Relaxed structures: HgMgS2

Films of HgMgS2 with (110) faces were cut to different thicknesses. Each has the bulk's composition, and bare surfaces. Indices refer to the conventional cell of the ordered crystal (P4/mmm). On the cubic axes of the simpler crystal in which Mg and Hg aren't told apart, (110) is of the type {100}. The in-plane lattice was held at the bulk's, and all atoms relaxed.

The (110) surface of HgMgS2 (P4/mmm), 5.3 Å film, relaxed in PBEsol (Quantum ESPRESSO):
8
Lattice="5.3561 0 0 0 5.3531 0 0 0 15.6743" pbc="T T F"
S 0 0 6.321
S 2.678 2.677 6.459
Hg 0 2.677 6.615
Mg 2.678 0 6.719
Mg 2.678 2.677 8.955
Hg 0 0 9.059
S 2.678 0 9.215
S 0 2.677 9.353

The (110) surface of HgMgS2 (P4/mmm), 8.0 Å film, relaxed in PBEsol (Quantum ESPRESSO):
12
Lattice="5.3561 0 0 0 5.3531 0 0 0 18.3485" pbc="T T F"
S 0 0 6.365
Hg 0 2.677 6.465
S 2.678 2.677 6.546
Mg 2.678 0 6.68
Hg 0 0 9.174
S 2.678 0 9.174
S 0 2.677 9.174
Mg 2.678 2.677 9.174
Mg 2.678 0 11.669
S 2.678 2.677 11.803
Hg 0 2.677 11.883
S 0 0 11.983

The (110) surface of HgMgS2 (P4/mmm), 10.7 Å film, relaxed in PBEsol (Quantum ESPRESSO):
16
Lattice="5.3561 0 0 0 5.3531 0 0 0 21.0228" pbc="T T F"
S 0 0 6.312
Hg 0 2.677 6.485
S 2.678 2.677 6.557
Mg 2.678 0 6.727
Hg 0 0 9.055
Mg 2.678 2.677 9.143
S 2.678 0 9.228
S 0 2.677 9.231
S 0 0 11.792
S 2.678 2.677 11.794
Mg 2.678 0 11.88
Hg 0 2.677 11.967
Mg 2.678 2.677 14.296
Hg 0 0 14.537
S 2.678 0 14.466
S 0 2.677 14.71
